Relaxed structures: Sc3InN

In Sc3InN, every In atom was replaced by Cr, Fe or Bi. Each began in the structure of Sc3InN, and the atoms and the lattice relaxed within its symmetry.

Sc3InN (Pm-3m), relaxed in r2SCAN (our DFT code):
{"group": "Pm-3m", "cell": {"a": 4.455}, "sites": [["In", "1a", 0, 0, 0], ["N", "1b", 0.5, 0.5, 0.5], ["Sc", "3c", 0, 0.5, 0.5]]}

Sc3InN (Pm-3m), relaxed in MS2 (VASP):
{"group": "Pm-3m", "cell": {"a": 4.464}, "sites": [["In", "1a", 0, 0, 0], ["N", "1b", 0.5, 0.5, 0.5], ["Sc", "3c", 0, 0.5, 0.5]]}

Sc3CrN (Pm-3m), spin-polarized, not the ground state, unstable to distortion according to a learned potential, relaxed in r2SCAN (our DFT code):
{"group": "Pm-3m", "cell": {"a": 4.466}, "sites": [["Cr", "1a", 0, 0, 0], ["N", "1b", 0.5, 0.5, 0.5], ["Sc", "3c", 0, 0.5, 0.5]]}

Sc3CrN (Pm-3m), spin-polarized, not the ground state, unstable to distortion according to a learned potential, relaxed in PBEsol (our DFT code):
{"group": "Pm-3m", "cell": {"a": 4.391}, "sites": [["Cr", "1a", 0, 0, 0], ["N", "1b", 0.5, 0.5, 0.5], ["Sc", "3c", 0, 0.5, 0.5]]}

Sc3CrN (Pm-3m), spin-polarized, not the ground state, unstable to distortion according to a learned potential, relaxed in MS2 (VASP):
{"group": "Pm-3m", "cell": {"a": 4.468}, "sites": [["Cr", "1a", 0, 0, 0], ["N", "1b", 0.5, 0.5, 0.5], ["Sc", "3c", 0, 0.5, 0.5]]}

Sc3CrN (Pm-3m), spin-polarized, not the ground state, unstable to distortion according to a learned potential, relaxed in HSE06 (our DFT code):
{"group": "Pm-3m", "cell": {"a": 4.47}, "sites": [["Cr", "1a", 0, 0, 0], ["N", "1b", 0.5, 0.5, 0.5], ["Sc", "3c", 0, 0.5, 0.5]]}

Sc3FeN (Pm-3m), spin-polarized, unstable to distortion according to a learned potential, relaxed in PBEsol (our DFT code):
{"group": "Pm-3m", "cell": {"a": 4.316}, "sites": [["Fe", "1a", 0, 0, 0], ["N", "1b", 0.5, 0.5, 0.5], ["Sc", "3c", 0, 0.5, 0.5]]}

Sc3FeN (Pm-3m), spin-polarized, unstable to distortion according to a learned potential, relaxed in MS2 (VASP):
{"group": "Pm-3m", "cell": {"a": 4.376}, "sites": [["Fe", "1a", 0, 0, 0], ["N", "1b", 0.5, 0.5, 0.5], ["Sc", "3c", 0, 0.5, 0.5]]}

Sc3BiN (Pm-3m), relaxed in PBEsol (our DFT code):
{"group": "Pm-3m", "cell": {"a": 4.449}, "sites": [["Bi", "1a", 0, 0, 0], ["N", "1b", 0.5, 0.5, 0.5], ["Sc", "3c", 0, 0.5, 0.5]]}

Sc3BiN (Pm-3m), relaxed in MS2 (VASP):
{"group": "Pm-3m", "cell": {"a": 4.496}, "sites": [["Bi", "1a", 0, 0, 0], ["N", "1b", 0.5, 0.5, 0.5], ["Sc", "3c", 0, 0.5, 0.5]]}

Sc3BiN (Pm-3m), relaxed in HSE06 (our DFT code):
{"group": "Pm-3m", "cell": {"a": 4.479}, "sites": [["Bi", "1a", 0, 0, 0], ["N", "1b", 0.5, 0.5, 0.5], ["Sc", "3c", 0, 0.5, 0.5]]}

Sc3BiN (Pm-3m), relaxed in rev-vdW-DF2 (CP2K):
{"group": "Pm-3m", "cell": {"a": 4.494}, "sites": [["Bi", "1a", 0, 0, 0], ["N", "1b", 0.5, 0.5, 0.5], ["Sc", "3c", 0, 0.5, 0.5]]}

Sc3BiN (Pm-3m), held on the lattice of Sc3InN, relaxed in r2SCAN (our DFT code):
{"group": "Pm-3m", "cell": {"a": 4.455}, "sites": [["Bi", "1a", 0, 0, 0], ["N", "1b", 0.5, 0.5, 0.5], ["Sc", "3c", 0, 0.5, 0.5]]}

Sc3BiN (Pm-3m), held on the lattice of Sc3InN, relaxed in PBEsol (our DFT code):
{"group": "Pm-3m", "cell": {"a": 4.416}, "sites": [["Bi", "1a", 0, 0, 0], ["N", "1b", 0.5, 0.5, 0.5], ["Sc", "3c", 0, 0.5, 0.5]]}

Sc3BiN (Pm-3m), held on the lattice of Sc3InN, relaxed in MS2 (VASP):
{"group": "Pm-3m", "cell": {"a": 4.464}, "sites": [["Bi", "1a", 0, 0, 0], ["N", "1b", 0.5, 0.5, 0.5], ["Sc", "3c", 0, 0.5, 0.5]]}

Sc3BiN (Pm-3m), held on the lattice of Sc3InN, relaxed in HSE06 (our DFT code):
{"group": "Pm-3m", "cell": {"a": 4.449}, "sites": [["Bi", "1a", 0, 0, 0], ["N", "1b", 0.5, 0.5, 0.5], ["Sc", "3c", 0, 0.5, 0.5]]}
